Computed properties of LaAg8Te6 (R-3)

The starting structure is a calculated one from the Alexandria database (agm006036321).

The geometry is from PBEsol (420 eV cutoff) under symmetry constraints. Single-point runs followed with the hybrid HSE06. Values from the machine-learned potential MACE-MPA-0 follow a separate relaxation.

Computing times, on virtual CPUs of a shared AMD EPYC server
Method | k-points | One run
PBEsol | 5×5×5 | 1.7 min on 1 CPU
r2SCAN | 5×5×5 | 39 s on 2 CPUs
HSE06 | 5×5×5 | 48 s on 16 CPUs
HISS | 5×5×5 | 52 s on 16 CPUs
MACE-MPA-0 | n/a | under 1 s on 1 CPU
One run is the wall time to compute the 15-atom cell from scratch, at fixed geometry with those k-points, plus any analysis of its bands, orbitals and charges, which differs between methods.

HSE06 tends to make a metal's bands too wide and its moments too large, so a GGA is often nearer to measurement. The density of states is a broadened average over interpolated bands, and can be 20% or more from the value at the Fermi level itself.

The crystal is trigonal (R-3). Its primitive cell in extended XYZ format, in Å:
15
Lattice="3.8032 2.1958 7.5224 -3.8032 2.1958 7.5224 0 -4.3916 7.5224" pbc="T T T"
Ag 0 0 12.736
Ag 0 0 9.831
Ag -1.982 -1.996 11.94
Ag 1.982 1.996 10.627
Ag -0.738 2.715 11.94
Ag 0.738 -2.715 10.627
Ag 2.72 -0.719 11.94
Ag -2.72 0.719 10.627
Te -1.58 -2.164 9.157
Te 1.58 2.164 13.411
Te -1.084 2.451 9.157
Te 1.084 -2.451 13.411
Te 2.665 -0.286 9.157
Te -2.665 0.286 13.411
La 0 0 0

At 0 K, PBEsol finds no imaginary vibration at the zone centre, though MACE-MPA-0 finds almost no stiffness against one strain.

Property | Method and value
Formation energy (eV/atom) | PBEsol gives −0.275, MACE-MPA-0 gives −0.345
Volume per atom (Å³) | PBEsol gives 25.13, MACE-MPA-0 gives 28.93
Bulk modulus (GPa) | PBEsol gives 33
Density of states within 0.4 eV of E_F (states/eV per atom) | PBEsol gives 0.37, HSE06 gives 0.31
Shear modulus (GPa) | PBEsol gives 12
Debye temperature from elasticity (K) | PBEsol gives 143

It has no band gap in PBEsol. It has none in HSE06 or HISS either.